Trigonal NaSc2NbO6 from first principles

NaSc2NbO6 was modelled from NaLa2NbO6 (R3) by replacing La by Sc.

We optimised the atoms and lattice with plane-wave r2SCAN in our DFT code, keeping the symmetry. We then ran G0W0@HSE06 (VASP) on the result. For comparison we relaxed it with PBEsol (our DFT code).

Computing times, on virtual CPUs of a shared Intel Xeon server
Method | k-points | One run
r2SCAN (our DFT code) | 6×6×6 | 83 s on 1 CPU
PBEsol (our DFT code) | 6×6×6 | 43 s on 1 CPU
r2SCAN (our DFT code, second run) | 6×6×6 | 49 s on 1 CPU
DD-PBE0 (VASP) | 3×3×3 | not given
HSE06 (our DFT code) | 3×3×3 | 80 s on 1 CPU
G0W0@HSE06 (VASP) | 4×4×4 | not given
evGW0@PBEsol (VASP) | 4×4×4 | not given
G0W0+BSE (VASP) | 5×5×5 | not given
One run is the wall time to compute the 10-atom cell from scratch, at fixed geometry with those k-points, plus any analysis of its bands, orbitals and charges, which differs between methods. One run of DD-PBE0 (VASP) leaves out the run for its permittivity. Semilocal runs correct the energies, forces and stresses of HSE06 (our DFT code) for a coarse k-mesh, and a single run's time leaves them out. The time of a method with +BSE in its name includes its semilocal bands and screening, but not the run whose gap it borrows.

The G0W0@HSE06 gap is rough, as its basis and k-mesh aren't fully converged.

data_NaSc2NbO6
_symmetry_space_group_name_H-M 'R3'
_symmetry_Int_Tables_number 146
_cell_length_a 5.38
_cell_length_b 5.38
_cell_length_c 14.455
_cell_angle_alpha 90
_cell_angle_beta 90
_cell_angle_gamma 120
loop_
_atom_site_label
_atom_site_fract_x
_atom_site_fract_y
_atom_site_fract_z
O1 0.2864 0.3687 0.2745
O2 0.014 0.3351 0.1177
Na1 0 0 0.9918
Nb1 0 0 0.5089
Sc1 0 0 0.2126
Sc2 0 0 0.7121

Na has 6 O at 2.27 to 2.54 Å; Sc has 6 O at 2.01 to 2.24 Å; Nb has 6 O at 1.94 to 2.07 Å.

Property | Method and value
Band gap (eV) | r2SCAN gives 4.15, G0W0@HSE06 gives 6.13, PBEsol gives 3.70
Formation energy (eV/atom) | r2SCAN gives −3.260, PBEsol gives −3.055
Volume per atom (Å³) | r2SCAN gives 12.08, PBEsol gives 11.97
Mean static permittivity | r2SCAN gives 17.6, PBEsol gives 18.8
Bulk modulus (GPa) | PBEsol gives 133
Harmonic-mean electron mass (m_e) | r2SCAN gives 2.629, PBEsol gives 2.520

In r2SCAN the gap is indirect; the valence edge is mainly O p; the conduction edge is mainly Nb d and Sc d. The self-consistent evGW0@PBEsol in the program VASP gives a band gap of 6.07 eV. Excitons were added by the Bethe-Salpeter equation (G0W0+BSE, in VASP), on PBEsol bands moved rigidly to the gap of G0W0@HSE06. In tests, such excitons' binding energies lay up to 35% above those of published calculations. The ions are held still. In a polar crystal their screening weakens the real binding, at times severalfold if it is well under 1 eV. The equation's k-mesh and limited bands can put its refractive index 5% off, or 10% near the absorption edge. Too narrow a borrowed gap puts the excitons too low by as much, and an index too high. In G0W0+BSE, the lowest direct exciton's binding energy is 1.15 eV, the lowest bright exciton's energy is 5.21 eV and the mean refractive index at 589 nm is 2.09. The binding energy counts from the smallest direct gap, and that exciton is dark or weak.

At 0 K, r2SCAN finds no imaginary vibration at the zone centre.